Computed properties of Hf2ZrTa3Mn6 (Cmmm)

Hf2ZrTa3Mn6 was built from HfTaMn2 (P4/mmm) by replacing 33.3% of the Hf by Zr in an ordered pattern.

We optimised the atoms and lattice with plane-wave r2SCAN in our DFT code, keeping the symmetry. We then ran PBEsol+SOC (VASP) on the result. For comparison we relaxed it with PBEsol (our DFT code).

Computing times, on virtual CPUs of a shared AMD EPYC server
Method | k-points | One run
r2SCAN (our DFT code) | 7×5×7 | 1.9 min on 2 CPUs
PBEsol (our DFT code) | 7×5×7 | 1.8 min on 1 CPU
PBEsol+SOC (VASP) | 7×5×7 | not given
r2SCAN (our DFT code, second run) | 7×5×7 | 67 s on 2 CPUs
PBEsol+DMFT (w2dynamics) | 8×6×8 | not given
One run is the wall time to compute the 12-atom cell from scratch, at fixed geometry with those k-points, plus any analysis of its bands, orbitals and charges, which differs between methods. DMFT's k-points and times are for primitive cells, which can have fewer atoms, and one run covers its bands and all the iterations of its loop.

r2SCAN tends to overstate a metal's moments. The formation energy's elemental references include antiferromagnetic fcc Mn. The spins were started parallel, and another order may lie lower.

data_Hf2ZrTa3Mn6
_symmetry_space_group_name_H-M 'Cmmm'
_symmetry_Int_Tables_number 65
_cell_length_a 4.376
_cell_length_b 13.124
_cell_length_c 6.226
_cell_angle_alpha 90
_cell_angle_beta 90
_cell_angle_gamma 90
loop_
_atom_site_label
_atom_site_fract_x
_atom_site_fract_y
_atom_site_fract_z
Mn1 0 0.5 0.2628
Mn2 0 0.1669 0.2625
Zr1 0 0 0
Hf1 0 0.3325 0
Ta1 0 0 0.5
Ta2 0 0.3333 0.5

At 0 K, r2SCAN finds no imaginary vibration at the zone centre.

Formation energy (eV/atom): r2SCAN gives −0.037, PBEsol gives −0.202
Spin moment per atom (μB): r2SCAN gives 0.14, PBEsol gives 0.09, PBEsol+SOC gives 0.11
Volume per atom (Å³): r2SCAN gives 14.90, PBEsol gives 14.53
Bulk modulus (GPa): PBEsol gives 210

It has no band gap in r2SCAN, and the states at the Fermi level are mainly Mn d. r2SCAN-L in the program VASP has no result, as it failed a test of convergence. The hybrid HSE06 in our DFT code has no result, as its electronic state failed the program's own checks. Dynamical mean-field theory (PBEsol+DMFT in w2dynamics; U = 6 eV and J = 0.76 eV on Mn d) describes the paramagnet at 600 K. Such results depend on U and J. The paramagnet is a Fermi liquid. It has a mass enhancement of 1.4 and no large unscreened d moment.